Cs5AuSb2 (R-3m)

Cs5AuSb2 was built from K5AuSb2 (R-3m; itself made from K5CuSb2 by substitution) by replacing K by Cs.

How was it computed?
The geometry is from PBE (VASP, 450 eV cutoff) under symmetry constraints. Single-point runs followed with the hybrid HSE06@PBE (GPAW) and r2SCAN (VASP). Values from the machine-learned potential MACE-MPA-0 follow a separate relaxation.

Computing times, on virtual CPUs of a shared server
Method | k-points | One run
PBE (VASP) | 5×5×5 | not given
r2SCAN (VASP) | 5×5×5 | not given
HSE06@PBE (GPAW) | 3×3×3 | 7.5 min on 4 CPUs
MACE-MPA-0 | n/a | under 1 s on 1 CPU
One run is the wall time to compute the 8-atom cell from scratch, at fixed geometry with those k-points, plus any analysis of its bands, orbitals and charges, which differs between methods.

The HSE06@PBE k-mesh misses a band edge, which was reached by a step of 0.10 eV along the PBE bands.

Where are the atoms?
The crystal is trigonal (R-3m). Its primitive cell in extended XYZ format, in Å:
8
Lattice="-3.2775 5.6767 0 3.2775 5.6767 0 -3.2775 -1.8922 -10.2172" pbc="T T T"
Cs -3.277 1.892 -5.109
Cs -3.277 1.892 -9.298
Cs 0 7.569 -0.919
Cs 0 3.784 -3.594
Cs -3.277 5.677 -6.623
Sb 0 3.784 -7.526
Sb -3.277 5.677 -2.691
Au 0 0 0

What is known of its stability?
At 0 K, MACE-MPA-0 finds a vibration that is very soft or unstable.

What does the calculation predict?
Property | Method and value
Band gap (eV) | PBE gives 0.73, HSE06@PBE gives 1.31, r2SCAN gives 1.18
Formation energy (eV/atom) | PBE gives −0.461, MACE-MPA-0 gives −0.451
Volume per atom (Å³) | PBE gives 47.52, MACE-MPA-0 gives 46.30
Bulk modulus (GPa) | MACE-MPA-0 gives 15
Harmonic-mean electron mass (m_e) | PBE gives 0.204
Harmonic-mean hole mass (m_e) | PBE gives 0.78

In PBE the gap is indirect; the valence edge is mainly Sb p and Au d; the conduction edge is mainly Sb s, Cs s and Au d.